Tetragonal HfV3Ru4 from first principles

HfV3Ru4 was derived from ScV3Ru4 (P4/mmm) by replacing Sc by Hf.

Our DFT code relaxed the cell in PBEsol, with our DFT code's soft PAW datasets, plane waves to 420 eV, Gaussian smearing of 0.1 eV. A copy was also relaxed with the hybrid HSE06 (our DFT code) and the machine-learned potential MACE-MPA-0.

Computing times, on virtual CPUs of a shared AMD EPYC server
Method | k-points | One run
PBEsol (our DFT code) | 9×9×7 | 82 s on 1 CPU
r2SCAN (VASP) | 9×9×7 | not given
OFR2 (VASP) | 9×9×7 | not given
HSEsol (our DFT code) | 7×7×6 | 47 s on 12 CPUs
HSE06 (our DFT code) | 7×7×6 | 51 s on 12 CPUs
MACE-MPA-0 | n/a | under 1 s on 1 CPU
PBEsol+DMFT (w2dynamics) | 10×10×6 | not given
One run is the wall time to compute the 8-atom cell from scratch, at fixed geometry with those k-points, plus any analysis of its bands, orbitals and charges, which differs between methods. DMFT's k-points and times are for primitive cells, which can have fewer atoms, and one run covers its bands and all the iterations of its loop.

HSE06 tends to make a metal's bands too wide and its moments too large, so a GGA is often nearer to measurement. Bulk HfV3Ru4 was computed with parallel spins. At its relaxed geometry under PBEsol, the lower of two antiparallel starts ends about 25 meV per magnetic atom higher, and no other order was tried.

The crystal is tetragonal (P4/mmm). Its primitive cell in JSON:
{"lattice_angstrom": [[4.2632, 0.0, 0.0], [0.0, 4.2632, 0.0], [0.0, 0.0, 6.1773]], "species": ["Hf", "V", "V", "V", "Ru", "Ru", "Ru", "Ru"], "fractional": [[0.0, 0.0, 0.0], [0.0, 0.0, 0.5], [0.5, 0.5, 0.0], [0.5, 0.5, 0.5], [0.0, 0.5, 0.2674], [0.0, 0.5, 0.7326], [0.5, 0.0, 0.2674], [0.5, 0.0, 0.7326]]}

Property | Method and value
Formation energy (eV/atom) | PBEsol gives −0.287, MACE-MPA-0 gives −0.326
Spin moment per atom (μB) | PBEsol gives 0.23, HSE06 gives 0.38
Volume per atom (Å³) | PBEsol gives 14.03, MACE-MPA-0 gives 14.48
Bulk modulus (GPa) | PBEsol gives 243, MACE-MPA-0 gives 202

It has no band gap in PBEsol, and the states at the Fermi level are mainly V d and Ru d. It has none in HSEsol or HSE06 either. Dynamical mean-field theory (PBEsol+DMFT in w2dynamics; U = 4.7 eV and J = 0.62 eV on Ru d; U = 4.9 eV and J = 0.64 eV on V d) describes the paramagnet at 600 K. Such results depend on U and J. The paramagnet is a Fermi liquid. It has a mass enhancement of 1.5 and unscreened d moments of up to 0.9 μB.

At 0 K, PBEsol finds no imaginary vibration at the zone centre.